Relaxed structures: W4S5Se3

The S and Se atoms of W4S5Se3 were arranged in different patterns on the sites that they share. All patterns used one cell of 12 atoms with 8 of these sites, and the atoms and the lattice relaxed.

W4S5Se3 (Pm), Pm order with 40% unlike pairs, relaxed in PBE+D3(BJ) (VASP):
{"group": "Pm", "cell": {"a": 5.54, "b": 3.2, "c": 12.386, "beta": 90.02}, "sites": [["S", "1a", 0.3278, 0, 0.1248], ["S", "1a", 0.6617, 0, 0.6297], ["S", "1b", 0.1624, 0.5, 0.8798], ["S", "1b", 0.1627, 0.5, 0.6274], ["S", "1b", 0.8291, 0.5, 0.1251], ["Se", "1a", 0.3288, 0, 0.3893], ["Se", "1a", 0.6623, 0, 0.8932], ["Se", "1b", 0.8285, 0.5, 0.3892], ["W", "1a", 0.3263, 0, 0.7539], ["W", "1a", 0.6617, 0, 0.2496], ["W", "1b", 0.1621, 0.5, 0.2498], ["W", "1b", 0.8316, 0.5, 0.7538]]}
